Relaxed structures: Ti4CuNi

Hydrostatic pressure was applied to Ti4CuNi. The atoms and the lattice relaxed at each pressure.

Ti4CuNi (P4/mmm), relaxed in HISS:
{"group": "P4/mmm", "cell": {"a": 2.936, "c": 10.281}, "sites": [["Cu", "1a", 0, 0, 0], ["Ni", "1d", 0.5, 0.5, 0.5], ["Ti", "2g", 0, 0, 0.3484], ["Ti", "2h", 0.5, 0.5, 0.1706]]}

Ti4CuNi (P4/mmm), at 2 GPa, relaxed in r2SCAN:
{"group": "P4/mmm", "cell": {"a": 2.95, "c": 10.086}, "sites": [["Cu", "1a", 0, 0, 0], ["Ni", "1d", 0.5, 0.5, 0.5], ["Ti", "2g", 0, 0, 0.3482], ["Ti", "2h", 0.5, 0.5, 0.1662]]}

Ti4CuNi (P4/mmm), at 2 GPa, relaxed in PBEsol:
{"group": "P4/mmm", "cell": {"a": 2.93, "c": 9.991}, "sites": [["Cu", "1a", 0, 0, 0], ["Ni", "1d", 0.5, 0.5, 0.5], ["Ti", "2g", 0, 0, 0.3478], ["Ti", "2h", 0.5, 0.5, 0.1662]]}

Ti4CuNi (P4/mmm), at 2 GPa, relaxed in r2SCAN+rVV10:
{"group": "P4/mmm", "cell": {"a": 2.943, "c": 10.049}, "sites": [["Cu", "1a", 0, 0, 0], ["Ni", "1d", 0.5, 0.5, 0.5], ["Ti", "2g", 0, 0, 0.3481], ["Ti", "2h", 0.5, 0.5, 0.166]]}

Ti4CuNi (P4/mmm), at 2 GPa, relaxed in HSE06:
{"group": "P4/mmm", "cell": {"a": 2.932, "c": 10.228}, "sites": [["Cu", "1a", 0, 0, 0], ["Ni", "1d", 0.5, 0.5, 0.5], ["Ti", "2g", 0, 0, 0.348], ["Ti", "2h", 0.5, 0.5, 0.1696]]}

Ti4CuNi (P4/mmm), at 2 GPa, relaxed in HISS:
{"group": "P4/mmm", "cell": {"a": 2.924, "c": 10.226}, "sites": [["Cu", "1a", 0, 0, 0], ["Ni", "1d", 0.5, 0.5, 0.5], ["Ti", "2g", 0, 0, 0.3482], ["Ti", "2h", 0.5, 0.5, 0.1702]]}

Ti4CuNi (P4/mmm), at 4 GPa, relaxed in r2SCAN:
{"group": "P4/mmm", "cell": {"a": 2.939, "c": 10.031}, "sites": [["Cu", "1a", 0, 0, 0], ["Ni", "1d", 0.5, 0.5, 0.5], ["Ti", "2g", 0, 0, 0.348], ["Ti", "2h", 0.5, 0.5, 0.166]]}

Ti4CuNi (P4/mmm), at 4 GPa, relaxed in PBEsol:
{"group": "P4/mmm", "cell": {"a": 2.919, "c": 9.939}, "sites": [["Cu", "1a", 0, 0, 0], ["Ni", "1d", 0.5, 0.5, 0.5], ["Ti", "2g", 0, 0, 0.3476], ["Ti", "2h", 0.5, 0.5, 0.166]]}

Ti4CuNi (P4/mmm), at 4 GPa, relaxed in r2SCAN+rVV10:
{"group": "P4/mmm", "cell": {"a": 2.932, "c": 9.995}, "sites": [["Cu", "1a", 0, 0, 0], ["Ni", "1d", 0.5, 0.5, 0.5], ["Ti", "2g", 0, 0, 0.3479], ["Ti", "2h", 0.5, 0.5, 0.1658]]}

Ti4CuNi (P4/mmm), at 4 GPa, relaxed in HSE06:
{"group": "P4/mmm", "cell": {"a": 2.921, "c": 10.175}, "sites": [["Cu", "1a", 0, 0, 0], ["Ni", "1d", 0.5, 0.5, 0.5], ["Ti", "2g", 0, 0, 0.3478], ["Ti", "2h", 0.5, 0.5, 0.1692]]}

Ti4CuNi (P4/mmm), at 4 GPa, relaxed in HISS:
{"group": "P4/mmm", "cell": {"a": 2.913, "c": 10.175}, "sites": [["Cu", "1a", 0, 0, 0], ["Ni", "1d", 0.5, 0.5, 0.5], ["Ti", "2g", 0, 0, 0.348], ["Ti", "2h", 0.5, 0.5, 0.1698]]}

Ti4CuNi (P4/mmm), at 8 GPa, relaxed in r2SCAN:
{"group": "P4/mmm", "cell": {"a": 2.919, "c": 9.928}, "sites": [["Cu", "1a", 0, 0, 0], ["Ni", "1d", 0.5, 0.5, 0.5], ["Ti", "2g", 0, 0, 0.3476], ["Ti", "2h", 0.5, 0.5, 0.1657]]}

Ti4CuNi (P4/mmm), at 8 GPa, relaxed in PBEsol:
{"group": "P4/mmm", "cell": {"a": 2.898, "c": 9.842}, "sites": [["Cu", "1a", 0, 0, 0], ["Ni", "1d", 0.5, 0.5, 0.5], ["Ti", "2g", 0, 0, 0.3473], ["Ti", "2h", 0.5, 0.5, 0.1656]]}

Ti4CuNi (P4/mmm), at 8 GPa, relaxed in r2SCAN+rVV10:
{"group": "P4/mmm", "cell": {"a": 2.912, "c": 9.895}, "sites": [["Cu", "1a", 0, 0, 0], ["Ni", "1d", 0.5, 0.5, 0.5], ["Ti", "2g", 0, 0, 0.3476], ["Ti", "2h", 0.5, 0.5, 0.1655]]}

Ti4CuNi (P4/mmm), at 8 GPa, relaxed in HSE06:
{"group": "P4/mmm", "cell": {"a": 2.9, "c": 10.076}, "sites": [["Cu", "1a", 0, 0, 0], ["Ni", "1d", 0.5, 0.5, 0.5], ["Ti", "2g", 0, 0, 0.3475], ["Ti", "2h", 0.5, 0.5, 0.1686]]}

Ti4CuNi (P4/mmm), at 8 GPa, relaxed in HISS:
{"group": "P4/mmm", "cell": {"a": 2.893, "c": 10.08}, "sites": [["Cu", "1a", 0, 0, 0], ["Ni", "1d", 0.5, 0.5, 0.5], ["Ti", "2g", 0, 0, 0.3476], ["Ti", "2h", 0.5, 0.5, 0.1691]]}
